Trigonal Mg2MnBr6 from first principles

Mg2MnBr6 was built from Mg2MnI6 (P-31m) by replacing I by Br.

How was it computed?
Our DFT code relaxed the cell in r2SCAN+rVV10, with our DFT code's soft PAW datasets, plane waves to 500 eV, Gaussian smearing of 0.02 eV. That geometry also served for G0W0@r2SCAN (VASP). A copy was also relaxed with rVV10 (our DFT code).

Computing times, on virtual CPUs of a shared AMD EPYC server
Method | k-points | One run
r2SCAN+rVV10 (our DFT code) | 4×4×4 | 24 s on 2 CPUs
rVV10 (our DFT code) | 4×4×4 | 35 s on 1 CPU
LAK (VASP) | 4×4×4 | not given
SCAN+rVV10 (VASP) | 4×4×4 | not given
HSE06 (VASP) | 2×2×2 | not given
DD-RSH-CAM (our DFT code) | 2×2×2 | 61 s on 1 CPU
G0W0@r2SCAN (VASP) | 3×3×2 | not given
evGW0@r2SCAN (VASP) | 2×2×2 | not given
PBEsol+DMFT (w2dynamics) | 6×6×6 | not given
One run is the wall time to compute the 9-atom cell from scratch, at fixed geometry with those k-points, plus any analysis of its bands, orbitals and charges, which differs between methods. One run of DD-RSH-CAM (our DFT code) leaves out the run for its permittivity. DMFT's k-points and times are for primitive cells, which can have fewer atoms, and one run covers its bands and all the iterations of its loop.

The G0W0@r2SCAN gap is rough, as its basis and k-mesh aren't fully converged. The formation energy's elemental references include the Br2 molecule and antiferromagnetic fcc Mn. Bulk Mg2MnBr6 was computed with parallel spins. At its relaxed geometry under rVV10, the lower of two antiparallel starts ends within 15 meV per magnetic atom, so the true order is left open.

Where are the atoms?
data_Mg2MnBr6
_symmetry_space_group_name_H-M 'P-31m'
_symmetry_Int_Tables_number 162
_cell_length_a 6.635
_cell_length_b 6.635
_cell_length_c 6.256
_cell_angle_alpha 90
_cell_angle_beta 90
_cell_angle_gamma 120
loop_
_atom_site_label
_atom_site_fract_x
_atom_site_fract_y
_atom_site_fract_z
Mg1 0.3333 0.6667 0
Mn1 0 0 0
Br1 0 0.3347 0.2404

What does the calculation predict?
Property | Method and value
Band gap (eV) | r2SCAN+rVV10 gives 3.21, G0W0@r2SCAN gives 5.57, rVV10 gives 1.89
Formation energy (eV/atom) | r2SCAN+rVV10 gives −1.761, rVV10 gives −1.522
Spin moment per atom (μB) | r2SCAN+rVV10 gives 0.56, rVV10 gives 0.56
Volume per atom (Å³) | r2SCAN+rVV10 gives 26.50, rVV10 gives 26.86

In r2SCAN+rVV10 the valence edge is mainly Br p and Mn d; the conduction edge is mainly Mn d. The self-consistent evGW0@r2SCAN in the program VASP gives a band gap of 5.91 eV. Dynamical mean-field theory (PBEsol+DMFT in w2dynamics; U = 6.8 eV and J = 0.76 eV on Mn d; a static U of 3 eV on Br p) describes the paramagnet at 600 K. Such results depend on U and J, and a gap is typically 0.6 eV off. The paramagnet is an insulator, whose gap is set by a wide band with few states. It has a gap of about 4.5 eV and unscreened d moments of up to 4.9 μB.

What is known of its stability?
At 0 K, rVV10 finds no imaginary vibration at the zone centre.